Relaxed structures: MgGa2SnO6

In MgGa2SnO6, every Ga atom was replaced by Al or In. Each began in the structure of MgGa2SnO6, and the atoms and the lattice relaxed within its symmetry.

MgGa2SnO6 (P-3m1), relaxed in rVV10:
{"group": "P-3m1", "cell": {"a": 3.199, "c": 13.648}, "sites": [["Ga", "2d", "1/3", "2/3", 0.2108], ["Mg", "1a", 0, 0, 0], ["O", "2c", 0, 0, 0.2561], ["O", "2d", "1/3", "2/3", 0.0783], ["O", "2d", "1/3", "2/3", 0.4247], ["Sn", "1b", 0, 0, 0.5]]}

MgAl2SnO6 (P-3m1), relaxed in rVV10 (doubtful: two programs disagree under rVV10):
{"group": "P-3m1", "cell": {"a": 3.13, "c": 13.549}, "sites": [["Al", "2d", "1/3", "2/3", 0.208], ["Mg", "1a", 0, 0, 0], ["O", "2c", 0, 0, 0.2472], ["O", "2d", "1/3", "2/3", 0.0817], ["O", "2d", "1/3", "2/3", 0.4215], ["Sn", "1b", 0, 0, 0.5]]}

MgIn2SnO6 (P-3m1), relaxed in rVV10:
{"group": "P-3m1", "cell": {"a": 3.424, "c": 13.215}, "sites": [["In", "2d", "1/3", "2/3", 0.2303], ["Mg", "1a", 0, 0, 0], ["O", "2c", 0, 0, 0.2843], ["O", "2d", "1/3", "2/3", 0.0764], ["O", "2d", "1/3", "2/3", 0.4317], ["Sn", "1b", 0, 0, 0.5]]}

MgAl2SnO6 (P-3m1), held on the lattice of MgGa2SnO6, relaxed in r2SCAN+D3(BJ):
{"group": "P-3m1", "cell": {"a": 3.135, "c": 13.548}, "sites": [["Al", "2d", "1/3", "2/3", 0.2056], ["Mg", "1a", 0, 0, 0], ["O", "2c", 0, 0, 0.2443], ["O", "2d", "1/3", "2/3", 0.0806], ["O", "2d", "1/3", "2/3", 0.4254], ["Sn", "1b", 0, 0, 0.5]]}

MgAl2SnO6 (P-3m1), held on the lattice of MgGa2SnO6, relaxed in rVV10:
{"group": "P-3m1", "cell": {"a": 3.199, "c": 13.649}, "sites": [["Al", "2d", "1/3", "2/3", 0.2064], ["Mg", "1a", 0, 0, 0], ["O", "2c", 0, 0, 0.2441], ["O", "2d", "1/3", "2/3", 0.0806], ["O", "2d", "1/3", "2/3", 0.4239], ["Sn", "1b", 0, 0, 0.5]]}
